Computed properties of Ta5WV4 (P4/mmm)

This crystal was derived from Ta5WMo4 (P4/mmm) by replacing Mo by V.

We optimised the atoms and lattice with plane-wave r2SCAN, keeping the symmetry. For comparison we relaxed it with the hybrid HISS, PBEsol and the machine-learned potential MACE-MPA-0.

Computing times, on virtual CPUs of a shared AMD EPYC server
Method | k-points | One run
r2SCAN | 9×9×2 | 44 s on 1 CPU
PBEsol | 9×9×2 | 35 s on 1 CPU
r2SCAN+rVV10 | 9×9×2 | 30 s on 1 CPU
HISS | 9×9×2 | 74 s on 4 CPUs
MACE-MPA-0 | n/a | under 1 s on 1 CPU
One run is the wall time to compute the 10-atom cell from scratch, at fixed geometry with those k-points, plus any analysis of its bands, orbitals and charges, which differs between methods.

HISS tends to make a metal's bands too wide and its moments too large, so a GGA is often nearer to measurement. HISS is a doubly range-separated hybrid on PBE, with exact exchange only at middle range. The density of states is a broadened average over interpolated bands, and can be 20% or more from the value at the Fermi level itself.

Formation energy (eV/atom): r2SCAN gives 0.008, PBEsol gives 0.010, MACE-MPA-0 gives −0.007
Volume per atom (Å³): r2SCAN gives 15.96, HISS gives 15.86, PBEsol gives 15.61, MACE-MPA-0 gives 16.03
Bulk modulus (GPa): r2SCAN gives 206, PBEsol gives 212, MACE-MPA-0 gives 195
Density of states at E_F (states/eV per atom): r2SCAN gives 1.46, HISS gives 1.12, PBEsol gives 1.48
Shear modulus (GPa): r2SCAN gives 56, MACE-MPA-0 gives 49
Debye temperature from elasticity (K): r2SCAN gives 273, MACE-MPA-0 gives 256
Highest phonon at Γ (cm⁻¹): PBEsol gives 243, MACE-MPA-0 gives 198

It has no band gap in r2SCAN, and the states at the Fermi level are mainly V d and Ta d. It has none in HISS either.

At 0 K, PBEsol finds no imaginary vibration at the zone centre.

The crystal is tetragonal (P4/mmm). Its primitive cell in fractional coordinates:
a, b, c = 3.176, 3.176, 15.816 Å; α, β, γ = 90°, 90°, 90°
V 0.5 0.5 0.0994
V 0.5 0.5 0.9006
V 0.5 0.5 0.2961
V 0.5 0.5 0.7039
Ta 0 0 0
Ta 0 0 0.1977
Ta 0 0 0.8023
Ta 0 0 0.3971
Ta 0 0 0.6029
W 0.5 0.5 0.5